Relaxed structures: W2S3Te

One point defect at a time was put into W2S3Te: W-on-Te antisite; W vacancy (next to 6 S); Te-on-W antisite (next to 6 S). The perfect cell has 24 atoms. Its lattice was held, and the atoms relaxed.

W2S3Te (P3m1), relaxed in rev-vdW-DF2 (VASP):
{"group": "P3m1", "cell": {"a": 3.256, "c": 12.821}, "sites": [["S", "1a", 0, 0, 0.887], ["S", "1c", "2/3", "1/3", 0.1222], ["S", "1c", "2/3", "1/3", 0.3639], ["Te", "1a", 0, 0, 0.6154], ["W", "1a", 0, 0, 0.2431], ["W", "1c", "2/3", "1/3", 0.7684]]}

A neutral W-on-Te antisite in W2S3Te (P3m1), 24-atom cell, relaxed in rev-vdW-DF2 (VASP):
{"group": "P3m1", "cell": {"a": 6.511, "c": 12.821}, "sites": [["S", "1a", 0, 0, 0.1035], ["S", "1b", "1/3", "2/3", 0.6349], ["S", "1b", "1/3", "2/3", 0.8768], ["S", "3d", 0.3306, 0.1653, 0.6349], ["S", "3d", 0.3346, 0.1673, 0.8769], ["S", "3d", 0.5004, 0.0008, 0.1161], ["Te", "3d", 0.0025, 0.5012, 0.3893], ["W", "1a", 0, 0, 0.3819], ["W", "1a", 0, 0, 0.7571], ["W", "1b", "1/3", "2/3", 0.2313], ["W", "3d", 0.0003, 0.5001, 0.7554], ["W", "3d", 0.3091, 0.1546, 0.2322]]}

A neutral W vacancy (next to 6 S) in W2S3Te (P3m1), 24-atom cell, spin-polarized, relaxed in rev-vdW-DF2 (VASP):
{"group": "P3m1", "cell": {"a": 6.511, "c": 12.821}, "sites": [["S", "1a", 0, 0, 0.1136], ["S", "1b", "1/3", "2/3", 0.6406], ["S", "1b", "1/3", "2/3", 0.8742], ["S", "3d", 0.0002, 0.5001, 0.1135], ["S", "3d", 0.3407, 0.1704, 0.8767], ["S", "3d", 0.3428, 0.1714, 0.6349], ["Te", "1a", 0, 0, 0.3852], ["Te", "3d", 0, 0.5, 0.3855], ["W", "1b", "1/3", "2/3", 0.2317], ["W", "3d", 0.3334, 0.1667, 0.2316], ["W", "3d", 0.508, 0.0159, 0.7574]]}

A neutral Te-on-W antisite (next to 6 S) in W2S3Te (P3m1), 24-atom cell, relaxed in rev-vdW-DF2 (VASP):
{"group": "P3m1", "cell": {"a": 6.511, "c": 12.821}, "sites": [["S", "1a", 0, 0, 0.1128], ["S", "1b", "1/3", "2/3", 0.6384], ["S", "1b", "1/3", "2/3", 0.8753], ["S", "3d", 0.3554, 0.1777, 0.6315], ["S", "3d", 0.3568, 0.1784, 0.883], ["S", "3d", 0.5002, 0.0004, 0.1127], ["Te", "1a", 0, 0, 0.3845], ["Te", "1a", 0, 0, 0.7591], ["Te", "3d", 0.0003, 0.5001, 0.3843], ["W", "1b", "1/3", "2/3", 0.2309], ["W", "3d", 0.3333, 0.1666, 0.2312], ["W", "3d", 0.5024, 0.0049, 0.757]]}
